Relaxed structures: Al2NP

Films of Al2NP with (11-20) faces were cut to different thicknesses. Each has the bulk's composition, and bare surfaces. Indices refer to the conventional cell of the ordered crystal (R3m). The in-plane lattice was held at the bulk's, and all atoms relaxed.

The (11-20) surface of Al2NP (R3m), 3.4 Å film, relaxed in PBE (Quantum ESPRESSO):
8
Lattice="6.164 -0.0091 0 -1.9599 5.7059 0 0 0 14.7212" pbc="T T F"
P -0.598 4.746 6.031
N 3.481 1.893 6.984
Al 3.141 0.112 7.115
Al 5.085 2.742 7.137
Al 2.161 2.965 7.606
Al 4.105 5.595 7.584
N 2.501 4.746 7.738
P 0.382 1.894 8.69

The (11-20) surface of Al2NP (R3m), 6.9 Å film, relaxed in PBE (Quantum ESPRESSO):
16
Lattice="6.164 -0.0091 0 -1.9599 5.7059 0 0 0 18.1637" pbc="T T F"
P -0.807 4.94 5.91
Al 5.039 2.776 6.684
N 3.462 1.879 6.916
Al 3.132 0.06 6.987
Al 4.198 5.422 7.95
N 2.37 4.825 8.165
P 0.316 1.995 8.288
Al 2.547 2.797 8.26
P -0.664 4.848 9.876
Al 1.568 5.65 9.904
N 3.35 1.972 9.998
Al 5.178 2.569 10.214
Al 2.152 2.913 11.177
N 2.482 4.732 11.247
Al 4.059 5.629 11.48
P 0.173 2.087 12.253
